Relaxed structures: ErAu2In

Films of ErAu2In with (110) faces were cut to different thicknesses. Each has the bulk's composition, and bare surfaces. The in-plane lattice was held at the bulk's, and all atoms relaxed.

The (110) surface of ErAu2In (Fm-3m), 4.9 Å film, spin-polarized, relaxed in PBEsol (our DFT code):
8
Lattice="4.8698 0 0 0 6.8869 0 0 0 15.4349" pbc="T T F"
Au 0 1.552 6.511
Er 2.435 3.443 6.452
Au 0 5.335 6.511
In 2.435 0 6.663
In 0 3.443 8.772
Au 2.435 1.892 8.924
Au 2.435 4.995 8.924
Er 0 0 8.983

The (110) surface of ErAu2In (Fm-3m), 4.9 Å film, spin-polarized, relaxed in r2SCAN (VASP) (doubtful: this method may have relaxed the cell to another structure than the given one):
8
Lattice="4.901 0 0 0 6.9311 0 0 0 15.4349" pbc="T T F"
In 2.451 0 6.392
Au 0 1.67 6.363
Au 0 5.261 6.363
Er 2.451 3.466 6.723
Er 0 0 8.712
In 0 3.466 9.043
Au 2.451 1.796 9.072
Au 2.451 5.136 9.072
